Relaxed structures: BaSnZnSb2

One point defect at a time was put into BaSnZnSb2: Sn-on-Zn antisite; Ba vacancy. The perfect cell has 30 atoms. Its lattice was held, and the atoms relaxed.

A neutral Sn-on-Zn antisite in BaSnZnSb2 (Cc), 30-atom cell, relaxed in r2SCAN:
30
Lattice="-4.7568 0 -7.4917 7.1352 8.9244 0 7.1352 -8.9244 0" pbc="T T T"
Sb 2.37 -5.921 -7.328
Sb 4.769 3.01 -7.326
Sb -0.015 3.081 -7.336
Zn 7.132 1.748 -6.646
Zn -2.357 1.848 -6.551
Zn 2.35 1.923 -6.488
Sn 4.648 -0.494 -5.258
Sn 9.625 -0.521 -5.299
Sn 0.013 -0.497 -5.227
Sb 4.774 -8.112 -3.952
Sb 7.158 0.685 -3.998
Sb 2.346 0.834 -3.882
Sb 4.482 -3.067 -3.836
Sb 2.647 5.846 -3.838
Ba 2.315 -5.664 -3.725
Ba 7.126 -5.533 -3.74
Ba 4.834 3.264 -3.735
Sb 7.144 5.895 -3.643
Zn 4.845 7.106 -2.863
Sn 7.123 -1.99 -2.788
Zn 2.295 -1.817 -2.849
Sn 0.015 0.549 -1.486
Sn 9.515 0.527 -1.473
Sn 4.748 0.576 -1.46
Sb 2.405 -0.769 -0.252
Sb 11.884 -0.817 -0.258
Ba 9.473 -3.311 -0.069
Ba 4.763 -3.317 -0.002
Sb 7.116 -0.656 -0.015
Ba 7.161 5.596 -0.031

A neutral Sn-on-Zn antisite in BaSnZnSb2 (Cc), 30-atom cell, relaxed in PBEsol:
30
Lattice="-4.7623 0 -7.2473 7.143 8.7021 0.0003 7.143 -8.7021 0.0003" pbc="T T T"
Sb 2.389 -5.821 -7.169
Sb -0.015 2.944 -7.177
Sb 4.766 2.879 -7.18
Sb 2.329 -0.715 -7.074
Zn 7.152 1.753 -6.408
Zn -2.366 1.795 -6.307
Zn 2.355 1.888 -6.267
Sn 9.598 -0.373 -5.197
Sn 4.731 -0.346 -5.158
Sn -0.04 -0.332 -5.127
Sb 4.528 -2.937 -3.773
Sb 2.63 5.743 -3.782
Ba 2.323 -5.465 -3.655
Ba 7.134 -5.415 -3.664
Sb 7.185 0.744 -3.681
Ba 4.831 3.209 -3.651
Sb 4.723 -7.867 -3.604
Sb 2.379 0.846 -3.615
Sb 7.141 5.813 -3.609
Zn 2.309 -1.771 -2.776
Zn 4.829 6.919 -2.738
Sn 7.146 -1.973 -2.646
Sn 0.009 0.39 -1.514
Sn 4.757 0.426 -1.489
Sn 9.521 0.373 -1.484
Ba 4.773 -3.268 -0.074
Ba 9.482 -3.241 -0.124
Sb 2.418 -0.797 -0.078
Ba 7.167 5.436 -0.088
Sb 11.908 -0.838 -0.047

A neutral Ba vacancy in BaSnZnSb2 (Cc), 30-atom cell, relaxed in r2SCAN:
29
Lattice="-4.7568 0 -7.4917 7.1352 8.9244 0 7.1352 -8.9244 0" pbc="T T T"
Ba 2.341 5.55 -7.486
Sb 4.745 2.93 -7.394
Sb 2.386 -5.965 -7.267
Zn 2.313 1.804 -6.564
Zn -2.324 1.829 -6.531
Zn 7.142 1.791 -6.51
Sn -0.024 -0.522 -5.277
Sn 4.646 -0.476 -5.177
Sn 9.657 -0.436 -5.16
Sb 4.918 -8.022 -3.895
Sb 7.116 0.777 -3.892
Sb 2.231 0.872 -3.916
Ba 4.698 3.351 -3.804
Ba 2.417 -5.581 -3.736
Sb 4.766 -2.982 -3.688
Sb 9.524 -2.95 -3.679
Sb 7.124 5.938 -3.651
Zn 7.144 -1.878 -2.89
Zn 2.392 -1.789 -2.894
Zn 4.741 7.17 -2.849
Sn 4.765 0.418 -1.565
Sn -0.006 0.655 -1.557
Sn 9.53 0.44 -1.508
Sb 2.332 -0.785 -0.189
Sb 7.164 -0.825 -0.192
Sb 11.904 -0.779 -0.156
Ba 4.768 -3.38 -0.102
Ba 9.534 -3.406 -0.045
Sb 4.756 2.89 -0.017

A neutral Ba vacancy in BaSnZnSb2 (Cc), 30-atom cell, relaxed in PBEsol:
29
Lattice="-4.7623 0 -7.2473 7.143 8.7021 0.0003 7.143 -8.7021 0.0003" pbc="T T T"
Sb -0.006 2.798 -7.238
Sb 4.756 2.838 -7.199
Sb 2.387 -5.823 -7.086
Zn 2.343 1.772 -6.36
Zn -2.355 1.795 -6.309
Zn 7.148 1.784 -6.29
Sn -0.023 -0.378 -5.16
Sn 4.682 -0.386 -5.081
Sn 9.63 -0.349 -5.058
Sb 4.889 -7.777 -3.656
Sb 7.132 0.791 -3.666
Sb 2.263 0.9 -3.693
Ba 4.733 3.287 -3.686
Ba 2.39 -5.417 -3.633
Sb 4.778 -2.912 -3.611
Sb 9.527 -2.878 -3.578
Sb 7.133 5.823 -3.578
Zn 7.143 -1.862 -2.784
Zn 2.404 -1.749 -2.829
Zn 4.745 6.979 -2.764
Sn 4.737 0.333 -1.561
Sn 9.565 0.319 -1.525
Sn -0.001 0.532 -1.537
Ba 4.769 -3.306 -0.109
Ba 9.55 -3.333 -0.057
Sb 2.34 -0.814 -0.089
Sb 7.159 -0.836 -0.097
Sb 11.93 -0.798 -0.026
Ba 7.107 5.388 -0.012
